Relaxed structures: Cu2GeS3

The crystal structure of Cu2GeS3 was changed from Cmc21 to P31m or Imm2. The composition was held, and the atoms and the lattice relaxed within each structure's symmetry.

Cu2GeS3 (P31m), relaxed in PBEsol:
{"group": "P31m", "cell": {"a": 6.412, "c": 6.111}, "sites": [["Cu", "1a", 0, 0, 0.0014], ["Cu", "3c", 0, 0.6702, 0.5279], ["Ge", "2b", "1/3", "2/3", 0.9985], ["S", "1a", 0, 0, 0.6362], ["S", "2b", "1/3", "2/3", 0.6334], ["S", "3c", 0, 0.6724, 0.1576]]}
